Relaxed structures: YBiTe3

The amount of I in strained YBiTe3 was varied, by putting it in place of one Te atom (next to 3 Bi and 3 Y) in cells of 35, 20 and 10 atoms. In each cell the atoms and the lattice normal to the strained plane relaxed.

YBiTe3 (R3m), under +0.8% of biaxial strain in the (0001) plane, relaxed in PBE+D3(BJ) (VASP):
{"group": "R3m", "cell": {"a": 4.358, "c": 30.532}, "sites": [["Bi", "3a", 0, 0, 0.5995], ["Te", "3a", 0, 0, 0.0043], ["Te", "3a", 0, 0, 0.2107], ["Te", "3a", 0, 0, 0.7862], ["Y", "3a", 0, 0, 0.3993]]}

I substituting for Te (next to 3 Bi and 3 Y) in YBiTe3 (R3m), under +0.8% of biaxial strain in the (0001) plane, 4.76% I, relaxed in PBE+D3(BJ) (VASP):
{"group": "R3", "cell": {"a": 11.529, "c": 30.552}, "sites": [["Bi", "3a", 0, 0, 0.4002], ["Bi", "9b", 0.0497, 0.2452, 0.0715], ["Bi", "9b", 0.1411, 0.7107, 0.4006], ["I", "3a", 0, 0, 0.9923], ["Te", "3a", 0, 0, 0.2129], ["Te", "3a", 0, 0, 0.7893], ["Te", "9b", 0.0473, 0.2372, 0.8798], ["Te", "9b", 0.0495, 0.2408, 0.6619], ["Te", "9b", 0.0531, 0.2377, 0.457], ["Te", "9b", 0.1416, 0.7147, 0.9951], ["Te", "9b", 0.1422, 0.7154, 0.7909], ["Te", "9b", 0.1482, 0.7183, 0.2121], ["Y", "3a", 0, 0, 0.6016], ["Y", "9b", 0.0459, 0.237, 0.2674], ["Y", "9b", 0.1364, 0.7159, 0.5983]]}

I substituting for Te (next to 3 Bi and 3 Y) in YBiTe3 (R3m), under +0.8% of biaxial strain in the (0001) plane, 8.33% I, relaxed in PBE+D3(BJ) (VASP):
{"group": "R3m", "cell": {"a": 8.715, "c": 30.734}, "sites": [["Bi", "3a", 0, 0, 0.6005], ["Bi", "9b", 0.1693, 0.3386, 0.9282], ["I", "3a", 0, 0, 0.0085], ["Te", "3a", 0, 0, 0.2072], ["Te", "3a", 0, 0, 0.7903], ["Te", "9b", 0.0005, 0.5002, 0.7866], ["Te", "9b", 0.0047, 0.5024, 0.2099], ["Te", "9b", 0.1674, 0.3347, 0.3387], ["Y", "3a", 0, 0, 0.399], ["Y", "9b", 0.0096, 0.5048, 0.4014]]}

I substituting for Te (next to 3 Bi and 3 Y) in YBiTe3 (R3m), under +0.8% of biaxial strain in the (0001) plane, 16.7% I, relaxed in PBE+D3(BJ) (VASP):
10
Lattice="4.3577 0 0 2.1788 -3.7739 0 0 2.5159 -21.3256" pbc="T T T"
Bi 4.358 0 -18.564
Te 2.179 1.258 -16.996
Te 2.179 -1.258 -14.32
Y 4.358 0 -12.669
Te 2.179 1.258 -10.791
Bi 2.179 -1.258 -8.609
Te 4.358 0 -6.924
Te 4.358 -2.516 -4.094
Y 2.179 -1.258 -2.476
I 4.358 0 -0.522
